Relaxed structures: Y2TaPd9

One point defect at a time was put into Y2TaPd9: Pd vacancy (site 4 of 4); Y-on-Pd antisite (site 4 of 4); Ta-on-Pd antisite (site 4 of 4). The perfect cell has 24 atoms. Its lattice was held, and the atoms relaxed.

A neutral Pd vacancy (site 4 of 4) in Y2TaPd9 (P4/mmm), 24-atom cell, relaxed in r2SCAN:
23
Lattice="4.036 4.036 0 4.036 -4.036 0 0 4.036 -12.1219" pbc="T T T"
Ta 4.036 0.042 -12.11
Pd 2.151 2.018 -12.063
Pd 5.921 2.018 -12.063
Ta 4.036 3.994 -12.11
Pd 2.018 4.036 -10.269
Pd 6.054 4.036 -10.269
Pd 4.036 6.054 -10.317
Pd 1.961 2.018 -8.186
Pd 6.111 2.018 -8.186
Y 4.036 0.067 -8.143
Y 4.036 3.969 -8.143
Pd 4.036 2.018 -6.084
Pd 2.018 4.036 -6.091
Pd 6.054 4.036 -6.091
Pd 4.036 6.054 -6.078
Y 4.036 0.004 -4.052
Y 4.036 4.032 -4.052
Pd 2.023 2.018 -3.942
Pd 6.049 2.018 -3.942
Pd 4.036 -2.018 -1.876
Pd 2.018 0 -1.815
Pd 6.054 0 -1.815
Pd 4.036 2.018 -1.748

A neutral Pd vacancy (site 4 of 4) in Y2TaPd9 (P4/mmm), 24-atom cell, relaxed in PBEsol:
23
Lattice="4.003 4.003 0 4.003 -4.003 0 0 4.003 -12.0298" pbc="T T T"
Ta 4.003 0.03 -12.015
Pd 2.108 2.002 -11.978
Pd 5.898 2.002 -11.978
Ta 4.003 3.973 -12.015
Pd 2.002 4.003 -10.179
Pd 6.005 4.003 -10.179
Pd 4.003 6.005 -10.214
Y 4.003 0.076 -8.08
Pd 1.938 2.002 -8.114
Pd 6.068 2.002 -8.114
Y 4.003 3.927 -8.08
Pd 4.003 2.002 -6.034
Pd 2.002 4.003 -6.043
Pd 6.005 4.003 -6.043
Pd 4.003 6.005 -6.031
Y 4.003 0 -4.023
Y 4.003 4.003 -4.023
Pd 2.007 2.002 -3.918
Pd 6 2.002 -3.918
Pd 4.003 -2.002 -1.86
Pd 2.002 0 -1.816
Pd 6.005 0 -1.816
Pd 4.003 2.002 -1.764

A neutral Y-on-Pd antisite (site 4 of 4) in Y2TaPd9 (P4/mmm), 24-atom cell, relaxed in r2SCAN:
24
Lattice="4.036 4.036 0 4.036 -4.036 0 0 4.036 -12.1219" pbc="T T T"
Pd 2.018 4.036 -10.286
Pd 6.054 4.036 -10.286
Pd 4.036 6.054 -10.252
Y 4.036 2.018 -10.209
Pd 2.091 2.018 -8.061
Pd 5.981 2.018 -8.061
Y 4.036 -0.143 -7.956
Y 4.036 4.179 -7.956
Pd 4.036 -2.018 -5.974
Pd 2.018 0 -6.012
Pd 6.054 0 -6.012
Pd 4.036 2.018 -6.05
Y 4.036 -0.013 -4.032
Pd 2.022 2.018 -3.965
Pd 6.049 2.018 -3.965
Y 4.036 4.049 -4.032
Pd 4.036 2.018 -1.986
Pd 2.018 0 -1.926
Pd 6.054 0 -1.926
Pd 4.036 -2.018 -1.846
Ta 4.036 0.203 -0.133
Pd 2.021 2.018 -0.081
Pd 6.051 2.018 -0.081
Ta 4.036 3.833 -0.133

A neutral Y-on-Pd antisite (site 4 of 4) in Y2TaPd9 (P4/mmm), 24-atom cell, relaxed in PBEsol:
24
Lattice="4.003 4.003 0 4.003 -4.003 0 0 4.003 -12.0298" pbc="T T T"
Pd 2.002 4.003 -10.196
Pd 6.005 4.003 -10.196
Pd 4.003 6.005 -10.17
Y 4.003 2.002 -10.109
Pd 2.061 2.002 -7.999
Pd 5.945 2.002 -7.999
Y 4.003 -0.134 -7.898
Y 4.003 4.137 -7.898
Pd 2.002 0 -5.97
Pd 6.005 0 -5.97
Pd 4.003 2.002 -6.007
Pd 4.003 -2.002 -5.934
Y 4.003 -0.009 -4.006
Y 4.003 4.012 -4.006
Pd 2.005 2.002 -3.939
Pd 6.001 2.002 -3.939
Pd 4.003 2.002 -1.966
Pd 4.003 -2.002 -1.852
Pd 2.002 0 -1.917
Pd 6.005 0 -1.917
Ta 4.003 0.178 -0.127
Pd 1.997 2.002 -0.077
Pd 6.009 2.002 -0.077
Ta 4.003 3.825 -0.127

A neutral Ta-on-Pd antisite (site 4 of 4) in Y2TaPd9 (P4/mmm), 24-atom cell, relaxed in r2SCAN:
24
Lattice="4.036 4.036 0 4.036 -4.036 0 0 4.036 -12.1219" pbc="T T T"
Ta 4.036 2.018 -10.358
Pd 2.018 4.036 -10.263
Pd 6.054 4.036 -10.263
Pd 4.036 6.054 -10.231
Pd 2.117 2.018 -8.157
Pd 5.955 2.018 -8.157
Y 4.036 -0.087 -8.036
Y 4.036 4.123 -8.036
Pd 4.036 2.018 -6.062
Pd 4.036 -2.018 -6.023
Pd 2.018 0 -6.043
Pd 6.054 0 -6.043
Y 4.036 -0.003 -4.022
Pd 2.012 2.018 -3.955
Pd 6.06 2.018 -3.955
Y 4.036 4.039 -4.022
Pd 2.018 0 -1.884
Pd 6.054 0 -1.884
Pd 4.036 2.018 -1.937
Pd 4.036 -2.018 -1.814
Ta 4.036 0.082 -0.031
Pd 2.042 2.018 -0.006
Pd 6.029 2.018 -0.006
Ta 4.036 3.954 -0.031

A neutral Ta-on-Pd antisite (site 4 of 4) in Y2TaPd9 (P4/mmm), 24-atom cell, relaxed in PBEsol:
24
Lattice="4.003 4.003 0 4.003 -4.003 0 0 4.003 -12.0298" pbc="T T T"
Ta 4.003 2.002 -10.236
Pd 2.002 4.003 -10.176
Pd 6.005 4.003 -10.176
Pd 4.003 6.005 -10.155
Pd 2.091 2.002 -8.087
Pd 5.915 2.002 -8.087
Y 4.003 -0.087 -7.97
Y 4.003 4.09 -7.97
Pd 4.003 -2.002 -5.978
Pd 2.002 0 -5.997
Pd 6.005 0 -5.997
Pd 4.003 2.002 -6.018
Y 4.003 0 -3.997
Y 4.003 4.003 -3.997
Pd 1.998 2.002 -3.931
Pd 6.009 2.002 -3.931
Pd 2.002 0 -1.881
Pd 6.005 0 -1.881
Pd 4.003 2.002 -1.918
Pd 4.003 -2.002 -1.83
Ta 4.003 0.071 -0.034
Pd 2.008 2.002 -0.009
Pd 5.998 2.002 -0.009
Ta 4.003 3.932 -0.034
